Relaxed structures: HgZnTe2

One point defect at a time was put into HgZnTe2: Te-on-Zn antisite (site 3 of 3); Te vacancy (site 3 of 6); O interstitial. The perfect cell has 36 atoms. Its lattice was held, and the atoms relaxed.

HgZnTe2 (P3m1), relaxed in PBE (VASP):
{"group": "P3m1", "cell": {"a": 4.536, "c": 22.334}, "sites": [["Hg", "1a", 0, 0, 0.7523], ["Hg", "1b", "1/3", "2/3", 0.5754], ["Hg", "1c", "2/3", "1/3", 0.3982], ["Te", "1a", 0, 0, 0.1139], ["Te", "1a", 0, 0, 0.6249], ["Te", "1b", "1/3", "2/3", 0.4481], ["Te", "1b", "1/3", "2/3", 0.9571], ["Te", "1c", "2/3", "1/3", 0.2704], ["Te", "1c", "2/3", "1/3", 0.8012], ["Zn", "1a", 0, 0, 0.2339], ["Zn", "1b", "1/3", "2/3", 0.0771], ["Zn", "1c", "2/3", "1/3", 0.921]]}

A neutral Te-on-Zn antisite (site 3 of 3) in HgZnTe2 (P3m1), 36-atom cell, spin-polarized, relaxed in PBE (VASP):
36
Lattice="6.8064 -3.9232 -0.0138 0.0056 -7.8561 0 -0.0454 0 -22.3336" pbc="T T T"
Te 6.754 -9.155 -21.364
Te 4.484 -5.227 -21.36
Te 2.234 -1.313 -21.315
Zn 2.225 -6.541 -20.554
Zn 6.759 -6.54 -20.563
Zn 4.493 -2.614 -20.535
Te 2.22 -6.53 -17.897
Te 6.75 -6.537 -17.906
Te 4.486 -2.607 -17.879
Hg 4.485 -7.838 -16.815
Hg 2.212 -3.916 -16.811
Hg 6.762 -3.918 -16.838
Te 4.488 -7.818 -13.983
Te 2.199 -3.923 -13.978
Te 6.76 -3.914 -14.008
Hg 6.737 -9.163 -12.907
Hg 4.491 -5.193 -12.903
Hg 2.226 -1.299 -12.924
Te 6.645 -9.205 -10.072
Te 4.485 -5.088 -10.067
Te 2.221 -1.293 -10.079
Hg 2.217 -6.484 -9.151
Hg 6.717 -6.541 -9.16
Hg 4.377 -2.534 -8.707
Te 2.634 -6.335 -6.261
Te -0.006 -3.049 -6.255
Te 4.496 -2.599 -5.955
Zn 4.474 -7.929 -5.245
Zn 2.297 -3.84 -5.241
Te 0.813 -0.475 -5.037
Te 4.474 -7.819 -2.554
Te 2.205 -3.891 -2.55
Te 6.755 -3.897 -2.289
Zn 6.747 -9.04 -1.699
Zn 4.401 -5.244 -1.695
Zn 2.269 -1.311 -1.645

A neutral Te vacancy (site 3 of 6) in HgZnTe2 (P3m1), 36-atom cell, relaxed in PBE (VASP):
{"group": "P31m", "cell": {"a": 7.856, "c": 22.334}, "sites": [["Hg", "1a", 0, 0, 0.3904], ["Hg", "2b", "1/3", "2/3", 0.4397], ["Hg", "3c", 0, 0.3422, 0.249], ["Hg", "3c", 0, 0.7616, 0.5968], ["Te", "1a", 0, 0, 0.0418], ["Te", "2b", "1/3", "2/3", 0.0433], ["Te", "2b", "1/3", "2/3", 0.5636], ["Te", "3c", 0, 0.3352, 0.885], ["Te", "3c", 0, 0.351, 0.3775], ["Te", "3c", 0, 0.6697, 0.7273], ["Te", "3c", 0, 0.6726, 0.1998], ["Zn", "1a", 0, 0, 0.9209], ["Zn", "2b", "1/3", "2/3", 0.9225], ["Zn", "3c", 0, 0.3309, 0.7641], ["Zn", "3c", 0, 0.6675, 0.0795]]}

A neutral O interstitial in HgZnTe2 (P3m1), 36-atom cell, relaxed in PBE (VASP):
37
Lattice="6.8064 -3.9232 -0.0138 0.0056 -7.8561 0 -0.0454 0 -22.3336" pbc="T T T"
Te -0.028 -5.244 -21.352
Te 2.247 -9.171 -21.344
Te 4.511 -5.244 -21.348
Zn 2.235 -6.547 -20.553
Zn -0.027 -2.626 -20.54
Zn 4.509 -2.623 -20.549
Te 4.497 -10.457 -17.88
Te 2.183 -6.514 -17.887
Te 6.755 -6.54 -17.884
Hg 4.451 -7.82 -16.841
Hg 2.231 -3.899 -16.776
Hg 6.746 -3.932 -16.785
Te 4.353 -7.761 -13.996
Te 2.205 -3.864 -13.938
Te 6.706 -3.922 -13.947
Hg 6.657 -9.088 -13.099
Hg 4.446 -5.188 -12.757
Hg 2.17 -1.273 -12.752
Te 6.462 -8.972 -10.211
Te 4.366 -5.138 -9.938
Te 2.089 -1.223 -9.934
Hg 1.896 -6.339 -9.211
Hg 4.392 -10.35 -8.817
Hg 6.618 -6.487 -8.821
O 3.575 -7.303 -6.423
Te 1.903 -6.339 -6.299
Te 0.143 -2.659 -5.989
Te 4.637 -2.728 -5.998
Zn 2.37 -3.897 -5.177
Zn 0.019 -0.11 -5.172
Zn 4.78 -7.997 -5.124
Te 0.06 -7.889 -2.501
Te 4.583 -7.88 -2.501
Te 2.324 -3.961 -2.505
Zn 0.05 -5.266 -1.692
Zn 4.596 -5.256 -1.689
Zn 2.315 -1.349 -1.685
